Relaxed structures: IrPtCu9Al

Biaxial strain was applied to IrPtCu9Al in the (001) plane. Positive strain is tensile. Indices refer to the conventional cell of the ordered crystal (Imm2). The atoms and the rest of the lattice relaxed, so that the only stress is the imposed one.

IrPtCu9Al (Imm2), -1.5% biaxial strain in the (001) plane, relaxed in LDA (VASP):
{"group": "Imm2", "cell": {"a": 3.607, "b": 7.106, "c": 11.002}, "sites": [["Al", "2b", 0, 0.5, 0.9996], ["Cu", "2a", 0, 0, 0.0009], ["Cu", "2a", 0, 0, 0.3363], ["Cu", "2a", 0, 0, 0.6625], ["Cu", "4d", 0, 0.2485, 0.501], ["Cu", "4d", 0, 0.2518, 0.1642], ["Cu", "4d", 0, 0.2538, 0.8351], ["Ir", "2b", 0, 0.5, 0.6674], ["Pt", "2b", 0, 0.5, 0.3326]]}

IrPtCu9Al (Imm2), -3% biaxial strain in the (001) plane, relaxed in LDA (VASP):
{"group": "Imm2", "cell": {"a": 3.552, "b": 6.997, "c": 11.242}, "sites": [["Al", "2b", 0, 0.5, 0.9997], ["Cu", "2a", 0, 0, 0.0009], ["Cu", "2a", 0, 0, 0.336], ["Cu", "2a", 0, 0, 0.6628], ["Cu", "4d", 0, 0.2493, 0.501], ["Cu", "4d", 0, 0.2543, 0.164], ["Cu", "4d", 0, 0.2561, 0.8352], ["Ir", "2b", 0, 0.5, 0.6671], ["Pt", "2b", 0, 0.5, 0.3329]]}

IrPtCu9Al (Imm2), -4.5% biaxial strain in the (001) plane, relaxed in LDA (VASP):
{"group": "Imm2", "cell": {"a": 3.498, "b": 6.889, "c": 11.461}, "sites": [["Al", "2a", 0, 0, 0.0003], ["Cu", "2b", 0, 0.5, 0.3371], ["Cu", "2b", 0, 0.5, 0.664], ["Cu", "2b", 0, 0.5, 0.999], ["Cu", "4d", 0, 0.2419, 0.1647], ["Cu", "4d", 0, 0.2433, 0.8362], ["Cu", "4d", 0, 0.25, 0.499], ["Ir", "2a", 0, 0, 0.333], ["Pt", "2a", 0, 0, 0.6669]]}

IrPtCu9Al (Imm2), -4.5% biaxial strain in the (001) plane, other dimensions held, relaxed in LDA (VASP):
{"group": "Imm2", "cell": {"a": 3.498, "b": 6.889, "c": 10.753}, "sites": [["Al", "2b", 0, 0.5, 0.9997], ["Cu", "2a", 0, 0, 0.0006], ["Cu", "2a", 0, 0, 0.3369], ["Cu", "2a", 0, 0, 0.6622], ["Cu", "4d", 0, 0.2461, 0.5007], ["Cu", "4d", 0, 0.254, 0.1635], ["Cu", "4d", 0, 0.2553, 0.836], ["Ir", "2b", 0, 0.5, 0.667], ["Pt", "2b", 0, 0.5, 0.333]]}
